Relaxed structures: TaNb3Se8

In TaNb3Se8, every Se atom was replaced by S or Te. Each began in the structure of TaNb3Se8, and the atoms and the lattice relaxed within its symmetry.

TaNb3S8 (P3m1), held on the lattice of TaNb3Se8, relaxed in PBE+D3(BJ) (GPAW):
{"group": "P3m1", "cell": {"a": 3.421, "c": 24.516}, "sites": [["Nb", "1a", 0, 0, 0.0017], ["Nb", "1a", 0, 0, 0.2466], ["Nb", "1c", "2/3", "1/3", 0.4985], ["S", "1a", 0, 0, 0.436], ["S", "1a", 0, 0, 0.5611], ["S", "1b", "1/3", "2/3", 0.1844], ["S", "1b", "1/3", "2/3", 0.3094], ["S", "1b", "1/3", "2/3", 0.6902], ["S", "1b", "1/3", "2/3", 0.8156], ["S", "1c", "2/3", "1/3", 0.0641], ["S", "1c", "2/3", "1/3", 0.9392], ["Ta", "1a", 0, 0, 0.753]]}
